Orthorhombic EuPd2Ga from first principles

The starting structure is that of GdPd2Ga (Pnma), with Gd replaced by Eu.

VASP relaxed the atoms and the lattice in PBE+U, with PBE PAW potentials (Ga_d, Pd, Eu), a 520 eV cutoff, Gaussian smearing of 0.1 eV, U = 6 eV on Eu f and 4×4×5 k-points along the computed cell's own vectors. The spins are collinear and spin–orbit coupling is left out, so no moment has an orbital part. An atom's moment is the part within a sphere round it, so the atoms' moments needn't add up to the cell's. In a test, a search of spin orders like the one below ended with antiparallel spins for three in four known antiferromagnets, and with parallel ones for seven in eight ferromagnets.

Computing times, on virtual CPUs of a shared Intel Xeon server
Method | k-points | Work | Runs | Total CPU time
PBE+U (VASP) | 4×4×5 | 1 cell of 16 atoms, relaxed | 5 | 42 h
A total includes any relaxation, mostly from another method's geometry, and further runs for band edges, spin states, other properties or references, whose cells and meshes can differ.

The PBE+U formation energy is against the pure elements, each relaxed by the same method, and has no fitted corrections. In a test on known compounds, such values lay typically 0.05 eV per atom from measured enthalpies, and over 0.18 in one case of ten. It doesn't show whether the crystal is stable against other compounds.

Net spin moment of the 16-atom cell: PBE+U gives 28.45 μB
Formation energy: PBE+U gives −0.707 eV/atom
Volume: PBE+U gives 20.25 Å³ per atom

In PBE+U the state given has parallel spins, and no gap or one of under 0.1 eV. Its spins started with sizes of 7 μB on Eu. The crystal was first relaxed from a start with parallel spins, and two other patterns of signs were then tried at that geometry. The first state is the one given. The nearest other had antiparallel spins that cancel, and lay 2 meV per atom of Eu above it. So small a difference leaves the true order open. The relaxation kept the symmetry of the atoms and their starting spins. Any distortions of under 0.02 Å were then averaged out.

The crystal is orthorhombic (Pnma). Its 16-atom cell in JSON:
{"lattice_angstrom": [[7.6634, 0.0, 0.0], [0.0, 7.1383, 0.0], [0.0, 0.0, 5.9217]], "species": ["Ga", "Ga", "Ga", "Ga", "Pd", "Pd", "Pd", "Pd", "Pd", "Pd", "Pd", "Pd", "Eu", "Eu", "Eu", "Eu"], "fractional": [[0.1233, 0.75, 0.6426], [0.6233, 0.75, 0.8574], [0.8767, 0.25, 0.3574], [0.3767, 0.25, 0.1426], [0.3309, 0.5551, 0.9042], [0.8309, 0.9449, 0.5958], [0.6691, 0.0551, 0.0958], [0.1691, 0.4449, 0.4042], [0.6691, 0.4449, 0.0958], [0.1691, 0.0551, 0.4042], [0.3309, 0.9449, 0.9042], [0.8309, 0.5551, 0.5958], [0.4747, 0.75, 0.3628], [0.9747, 0.75, 0.1372], [0.5253, 0.25, 0.6372], [0.0253, 0.25, 0.8628]]}

Spin moments in μB, in the same order of atoms:
PBE+U: 0.01 0.01 0.01 0.01 −0.01 −0.01 −0.01 −0.01 −0.01 −0.01 −0.01 −0.01 6.72 6.72 6.72 6.72